Relaxed structures: Cs2TeBr6

In Cs2TeBr6, every Cs atom was replaced by Na or Rb. Each began in the structure of Cs2TeBr6, and the atoms and the lattice relaxed within its symmetry.

Cs2TeBr6 (Fm-3m), relaxed in rSCAN (GPAW):
{"group": "Fm-3m", "cell": {"a": 11.045}, "sites": [["Br", "24e", 0, 0, 0.2461], ["Cs", "8c", 0.25, 0.25, 0.25], ["Te", "4a", 0, 0, 0]]}

Cs2TeBr6 (Fm-3m), relaxed in PBEsol+D3(BJ) (SIESTA):
{"group": "Fm-3m", "cell": {"a": 10.454}, "sites": [["Br", "24e", 0, 0, 0.2593], ["Cs", "8c", 0.25, 0.25, 0.25], ["Te", "4a", 0, 0, 0]]}

Na2TeBr6 (Fm-3m), unstable to distortion according to a learned potential, relaxed in r2SCAN (VASP):
{"group": "Fm-3m", "cell": {"a": 10.63}, "sites": [["Br", "24e", 0, 0, 0.2538], ["Na", "8c", 0.25, 0.25, 0.25], ["Te", "4a", 0, 0, 0]]}

Na2TeBr6 (Fm-3m), unstable to distortion according to a learned potential, relaxed in PBEsol (Quantum ESPRESSO):
{"group": "Fm-3m", "cell": {"a": 10.496}, "sites": [["Br", "24e", 0, 0, 0.2566], ["Na", "8c", 0.25, 0.25, 0.25], ["Te", "4a", 0, 0, 0]]}

Na2TeBr6 (Fm-3m), unstable to distortion according to a learned potential, relaxed in rSCAN (GPAW):
{"group": "Fm-3m", "cell": {"a": 10.627}, "sites": [["Br", "24e", 0, 0, 0.2536], ["Na", "8c", 0.25, 0.25, 0.25], ["Te", "4a", 0, 0, 0]]}

Na2TeBr6 (Fm-3m), unstable to distortion according to a learned potential, relaxed in PBEsol+D3(BJ) (SIESTA):
{"group": "Fm-3m", "cell": {"a": 10.202}, "sites": [["Br", "24e", 0, 0, 0.2628], ["Na", "8c", 0.25, 0.25, 0.25], ["Te", "4a", 0, 0, 0]]}

Rb2TeBr6 (Fm-3m), unstable to distortion according to a learned potential, relaxed in r2SCAN (VASP):
{"group": "Fm-3m", "cell": {"a": 10.862}, "sites": [["Br", "24e", 0, 0, 0.2498], ["Rb", "8c", 0.25, 0.25, 0.25], ["Te", "4a", 0, 0, 0]]}

Rb2TeBr6 (Fm-3m), unstable to distortion according to a learned potential, relaxed in rSCAN (GPAW):
{"group": "Fm-3m", "cell": {"a": 10.841}, "sites": [["Br", "24e", 0, 0, 0.2499], ["Rb", "8c", 0.25, 0.25, 0.25], ["Te", "4a", 0, 0, 0]]}

Rb2TeBr6 (Fm-3m), unstable to distortion according to a learned potential, relaxed in PBEsol+D3(BJ) (SIESTA):
{"group": "Fm-3m", "cell": {"a": 10.348}, "sites": [["Br", "24e", 0, 0, 0.2608], ["Rb", "8c", 0.25, 0.25, 0.25], ["Te", "4a", 0, 0, 0]]}

Rb2TeBr6 (Fm-3m), held on the lattice of Cs2TeBr6, relaxed in r2SCAN (VASP):
{"group": "Fm-3m", "cell": {"a": 11.061}, "sites": [["Br", "24e", 0, 0, 0.2461], ["Rb", "8c", 0.25, 0.25, 0.25], ["Te", "4a", 0, 0, 0]]}

Rb2TeBr6 (Fm-3m), held on the lattice of Cs2TeBr6, relaxed in PBEsol (Quantum ESPRESSO):
{"group": "Fm-3m", "cell": {"a": 10.874}, "sites": [["Br", "24e", 0, 0, 0.2496], ["Rb", "8c", 0.25, 0.25, 0.25], ["Te", "4a", 0, 0, 0]]}

Rb2TeBr6 (Fm-3m), held on the lattice of Cs2TeBr6, relaxed in rSCAN (GPAW):
{"group": "Fm-3m", "cell": {"a": 11.046}, "sites": [["Br", "24e", 0, 0, 0.2461], ["Rb", "8c", 0.25, 0.25, 0.25], ["Te", "4a", 0, 0, 0]]}

Rb2TeBr6 (Fm-3m), held on the lattice of Cs2TeBr6, relaxed in PBEsol+D3(BJ) (SIESTA):
{"group": "Fm-3m", "cell": {"a": 10.454}, "sites": [["Br", "24e", 0, 0, 0.2591], ["Rb", "8c", 0.25, 0.25, 0.25], ["Te", "4a", 0, 0, 0]]}
